GeSi9 (R3m)

GeSi9 was modelled from SnSi9 (R3m; itself made from Si by substitution) by replacing Sn by Ge.

Method
The DFT code relaxed the cell in PBE, with the DFT code's soft PAW datasets, plane waves to 420 eV, Gaussian smearing of 0.1 eV. That geometry also served for the hybrid HSE06. A copy was also relaxed with the machine-learned potential PET-OMat-S.

Computing times, on virtual CPUs of a shared Intel Xeon (Granite Rapids) server
Method | k-points | One run
PBE | 9×9×9 | 2.3 min on 1 CPU
r2SCAN+rVV10 | 9×9×9 | 96 s on 1 CPU
HSE06 | 5×5×5 | 9 min on 2 CPUs
PET-OMat-S | n/a | under 1 s on 1 CPU
One run is the wall time to compute the 10-atom cell from scratch, at fixed geometry with those k-points, plus any analysis of its bands, orbitals and charges, which differs between methods.

In PBE, the conduction edge lies off the points of symmetry and was only roughly located, which at times puts the electron mass 10% or more off.

Structure
{"space_group": "R3m (No. 160, hexagonal axes)", "abc_angstrom": [3.886, 3.886, 47.581], "angles": [90, 90, 120], "sites": [["Si", "3a", 0, 0, 0.0498], ["Si", "3a", 0, 0, 0.7], ["Si", "3a", 0, 0, 0.4494], ["Si", "3a", 0, 0, 0.0996], ["Si", "3a", 0, 0, 0.499], ["Si", "3a", 0, 0, 0.2506], ["Si", "3a", 0, 0, 0.9009], ["Si", "3a", 0, 0, 0.6502], ["Si", "3a", 0, 0, 0.3004], ["Ge", "3a", 0, 0, 0.85]]}

Properties
Property | Method and value
Band gap (eV) | PBE gives 0.55, HSE06 gives 1.11
Formation energy (eV/atom) | PBE gives 0.007, PET-OMat-S gives 0.008
Volume per atom (Å³) | PBE gives 20.74, PET-OMat-S gives 20.70
Bulk modulus (GPa) | PET-OMat-S gives 84
Harmonic-mean electron mass (m_e) | PBE gives 0.269
Harmonic-mean hole mass (m_e) | PBE gives 0.21

In PBE the gap is indirect; the valence edge is mainly Si p and Ge p; the conduction edge is mainly Si p and Si s.

Stability
At 0 K, PET-OMat-S finds no imaginary vibration at the zone centre.